Computed properties of Au2SnP2 (P-3m1)

Au2SnP2 was derived from Cu2SnP2 (P-3m1) by replacing Cu by Au.

Method
The geometry is from r2SCAN (VASP, 520 eV cutoff) under symmetry constraints. Single-point runs followed with the hybrid HSE06 (VASP). Values from PBEsol (GPAW) and the machine-learned potential PET-MAD-S 1.6 follow a separate relaxation.

Computing times, on virtual CPUs of a shared AMD EPYC server
Method | k-points | One run
r2SCAN (VASP) | 10×10×5 | not given
r2SCAN (GPAW) | 10×10×5 | 1.9 min on 4 CPUs
PBEsol (GPAW) | 10×10×5 | 72 s on 2 CPUs
MS-B86bl (VASP) | 10×10×5 | not given
LAK (VASP) | 10×10×5 | not given
HSE06 (VASP) | 8×8×4 | not given
HSEsol (VASP) | 8×8×4 | not given
PET-MAD-S 1.6 | n/a | under 1 s on 1 CPU
One run is the wall time to compute the 5-atom cell from scratch, at fixed geometry with those k-points, plus any analysis of its bands, orbitals and charges, which differs between methods. HSE06 (VASP) takes its exact exchange from every second k-point along each axis. HSEsol (VASP) takes its exact exchange from every second k-point along each axis.

A machine-learned potential finds that this structure, once disturbed, distorts and gains at least 42 meV per atom. The formation energy's elemental references include orthorhombic P. HSE06 tends to make a metal's bands too wide and its moments too large, so a GGA is often nearer to measurement. The density of states is a broadened average over interpolated bands, and can be 20% or more from the value at the Fermi level itself.

Structure
{"space_group": "P-3m1 (No. 164)", "abc_angstrom": [3.946, 3.946, 7.264], "angles": [90, 90, 120], "sites": [["P", "2d", 0.6667, 0.3333, 0.2248], ["Au", "2d", 0.3333, 0.6667, 0.3805], ["Sn", "1a", 0, 0, 0]]}

Stability
At 0 K, PET-MAD-S 1.6 finds a vibration that is very soft or unstable. In r2SCAN it is unstable against its elements.

Properties
Method | Formation energy (eV/atom) | Volume per atom (Å³) | Bulk modulus (GPa) | Density of states at E_F (states/eV per atom)
r2SCAN | 0.175 | 19.59 | n/a | 0.44
HSE06 | n/a | n/a | n/a | 0.32
PBEsol | 0.097 | 19.31 | n/a | 0.45
PET-MAD-S 1.6 | 0.189 | 19.57 | 84 | n/a

It has no band gap in r2SCAN, and the states at the Fermi level are mainly P p and Au d. It has none in HSE06 or HSEsol either.